Computed properties of Zr3TiCo4Ge4 (Pm)

Zr3TiCo4Ge4 was modelled from ZrCoGe (Pnma) by replacing 25% of the Zr by Ti in an ordered pattern.

Method
VASP relaxed the cell in r2SCAN, with PBE PAW potentials (Ti_sv, Co, Ge_d, Zr_sv), a 500 eV cutoff, Gaussian smearing of 0.1 eV. A copy was also relaxed with PBEsol (VASP) and the machine-learned potential PET-OMat-S.

Computing times, on virtual CPUs of a shared Intel Xeon server
Method | k-points | One run
r2SCAN (VASP) | 5×8×4 | 4.9 min on 16 CPUs
PBEsol (VASP) | 5×8×4 | 2.6 min on 8 CPUs
PET-OMat-S | n/a | under 1 s on 1 CPU
One run is the wall time to compute the 12-atom cell from scratch, at fixed geometry with those k-points, plus any analysis of its bands, orbitals and charges, which differs between methods.

The properties listed below are for a state with no moment on Co. The density of states is a broadened average over interpolated bands, and can be 20% or more from the value at the Fermi level itself. The k-mesh alone can make changes of about 3% in the density of states, so its trend here is hardly resolved.

Structure
The crystal is monoclinic (Pm). Its primitive cell in POSCAR format:
Zr3TiCo4Ge4
1.0
6.471 0 0.0061
0 3.8905 0
0.0067 0 7.1125
Co Ge Ti Zr
4 4 1 3
Direct
0.8583 0.25 0.4323
0.1361 0.75 0.5703
0.6382 0.75 0.9261
0.3606 0.25 0.0648
0.7261 0.25 0.1026
0.2802 0.75 0.8879
0.7643 0.75 0.6075
0.2298 0.25 0.4046
0.4956 0.25 0.7056
0.5074 0.75 0.3006
0.0103 0.75 0.2001
0.9929 0.25 0.7977

Properties
Formation energy (eV/atom): r2SCAN gives −0.650, PBEsol gives −0.754, PET-OMat-S gives −0.687
Volume per atom (Å³): r2SCAN gives 14.92, PBEsol gives 14.65, PET-OMat-S gives 15.19
Bulk modulus (GPa): PET-OMat-S gives 155
Density of states within 0.4 eV of E_F (states/eV per atom): r2SCAN gives 0.69, PBEsol gives 0.74

It has no band gap in r2SCAN.

Stability
At 0 K, PET-OMat-S finds no imaginary vibration in a supercell of 48 atoms. Its r2SCAN energy of mixing from ZrCoGe and TiCoGe in the Pnma structure is +10 meV/atom.